Relaxed structures: MgPtAu6

One point defect at a time was put into MgPtAu6: Mg vacancy; Au-on-Pt antisite. The perfect cell has 32 atoms. Its lattice was held, and the atoms relaxed.

MgPtAu6 (C2/m), relaxed in r2SCAN (VASP):
{"group": "C2/m", "cell": {"a": 5.709, "b": 5.709, "c": 8.867, "beta": 108.78}, "sites": [["Au", "4i", 0.2449, 0.5, 0.4898], ["Au", "8j", 0.1303, 0.25, 0.7602], ["Mg", "2a", 0, 0, 0], ["Pt", "2b", 0, 0.5, 0]]}

MgPtAu6 (C2/m), relaxed in PBEsol (VASP):
{"group": "C2/m", "cell": {"a": 5.663, "b": 5.663, "c": 8.761, "beta": 108.86}, "sites": [["Au", "4i", 0.2459, 0.5, 0.4918], ["Au", "8j", 0.1291, 0.2501, 0.758], ["Mg", "2a", 0, 0, 0], ["Pt", "2b", 0, 0.5, 0]]}

MgPtAu6 (started in C2/m), relaxed in GAM (VASP):
{"group": "I4/mmm", "cell": {"a": 4.153, "c": 16.984}, "sites": [["Au", "4e", 0, 0, 0.2521], ["Au", "8g", 0, 0.5, 0.1215], ["Mg", "2a", 0, 0, 0], ["Pt", "2b", 0, 0, 0.5]]}

A neutral Mg vacancy in MgPtAu6 (C2/m), 32-atom cell, relaxed in r2SCAN (VASP):
{"group": "C2/m", "cell": {"a": 11.419, "b": 11.419, "c": 8.867, "beta": 108.78}, "sites": [["Au", "4i", 0.1252, 0, 0.5065], ["Au", "4i", 0.1295, 0.5, 0.5117], ["Au", "8j", 0.0649, 0.1224, 0.7686], ["Au", "8j", 0.0655, 0.3739, 0.7568], ["Au", "8j", 0.1221, 0.2485, 0.4881], ["Au", "8j", 0.1802, 0.1226, 0.2305], ["Au", "8j", 0.1874, 0.374, 0.2438], ["Mg", "2b", 0, 0.5, 0], ["Mg", "4e", 0.25, 0.25, 0], ["Pt", "4g", 0, 0.2551, 0], ["Pt", "4i", 0.2451, 0.5, 0.0002]]}

A neutral Mg vacancy in MgPtAu6 (C2/m), 32-atom cell, relaxed in PBEsol (VASP):
{"group": "C2/m", "cell": {"a": 11.326, "b": 11.326, "c": 8.761, "beta": 108.86}, "sites": [["Au", "4i", 0.125, 0, 0.5051], ["Au", "4i", 0.1286, 0.5, 0.5092], ["Au", "8j", 0.0641, 0.1226, 0.7651], ["Au", "8j", 0.065, 0.3741, 0.7555], ["Au", "8j", 0.1229, 0.2487, 0.4914], ["Au", "8j", 0.1812, 0.1227, 0.2341], ["Au", "8j", 0.1873, 0.3742, 0.245], ["Mg", "2b", 0, 0.5, 0], ["Mg", "4e", 0.25, 0.25, 0], ["Pt", "4g", 0, 0.253, 0], ["Pt", "4i", 0.2471, 0.5, 0.0003]]}

A neutral Mg vacancy in MgPtAu6 (C2/m), 32-atom cell, relaxed in GAM (VASP):
{"group": "C2/m", "cell": {"a": 11.746, "b": 11.746, "c": 8.985, "beta": 109.08}, "sites": [["Au", "4i", 0.1244, 0, 0.5031], ["Au", "4i", 0.1279, 0.5, 0.5062], ["Au", "8j", 0.0639, 0.3743, 0.7538], ["Au", "8j", 0.0645, 0.1231, 0.7643], ["Au", "8j", 0.1238, 0.2486, 0.4946], ["Au", "8j", 0.1824, 0.1235, 0.2363], ["Au", "8j", 0.1872, 0.3745, 0.2455], ["Mg", "2b", 0, 0.5, 0], ["Mg", "4e", 0.25, 0.25, 0], ["Pt", "4g", 0, 0.2557, 0], ["Pt", "4i", 0.244, 0.5, 0.9993]]}

A neutral Au-on-Pt antisite in MgPtAu6 (C2/m), 32-atom cell, relaxed in r2SCAN (VASP):
{"group": "C2/m", "cell": {"a": 11.419, "b": 11.419, "c": 8.867, "beta": 108.78}, "sites": [["Au", "2a", 0, 0, 0], ["Au", "4i", 0.1216, 0, 0.4876], ["Au", "4i", 0.1228, 0.5, 0.4907], ["Au", "8j", 0.0644, 0.375, 0.7587], ["Au", "8j", 0.0659, 0.1256, 0.7598], ["Au", "8j", 0.127, 0.2498, 0.5077], ["Au", "8j", 0.1855, 0.3752, 0.2412], ["Au", "8j", 0.1861, 0.1258, 0.2404], ["Mg", "4g", 0, 0.2551, 0], ["Mg", "4i", 0.2448, 0.5, 0.9997], ["Pt", "2b", 0, 0.5, 0], ["Pt", "4e", 0.25, 0.25, 0]]}

A neutral Au-on-Pt antisite in MgPtAu6 (C2/m), 32-atom cell, relaxed in PBEsol (VASP):
{"group": "C2/m", "cell": {"a": 11.326, "b": 11.326, "c": 8.761, "beta": 108.86}, "sites": [["Au", "2a", 0, 0, 0], ["Au", "4i", 0.1222, 0, 0.4897], ["Au", "4i", 0.123, 0.5, 0.4917], ["Au", "8j", 0.064, 0.375, 0.7569], ["Au", "8j", 0.0652, 0.1256, 0.7576], ["Au", "8j", 0.1268, 0.2499, 0.5069], ["Au", "8j", 0.1859, 0.3752, 0.2429], ["Au", "8j", 0.1865, 0.1257, 0.2426], ["Mg", "4g", 0, 0.2543, 0], ["Mg", "4i", 0.2456, 0.5, 0.9997], ["Pt", "2b", 0, 0.5, 0], ["Pt", "4e", 0.25, 0.25, 0]]}

A neutral Au-on-Pt antisite in MgPtAu6 (C2/m), 32-atom cell, relaxed in GAM (VASP):
{"group": "C2/m", "cell": {"a": 11.746, "b": 11.746, "c": 8.985, "beta": 109.08}, "sites": [["Au", "2a", 0, 0, 0], ["Au", "4i", 0.1235, 0, 0.4945], ["Au", "4i", 0.124, 0.5, 0.4959], ["Au", "8j", 0.0637, 0.3751, 0.7559], ["Au", "8j", 0.065, 0.1257, 0.7565], ["Au", "8j", 0.1259, 0.2499, 0.5032], ["Au", "8j", 0.186, 0.3751, 0.244], ["Au", "8j", 0.1868, 0.1259, 0.2437], ["Mg", "4g", 0, 0.2552, 0], ["Mg", "4i", 0.2447, 0.5, 0.9997], ["Pt", "2b", 0, 0.5, 0], ["Pt", "4e", 0.25, 0.25, 0]]}
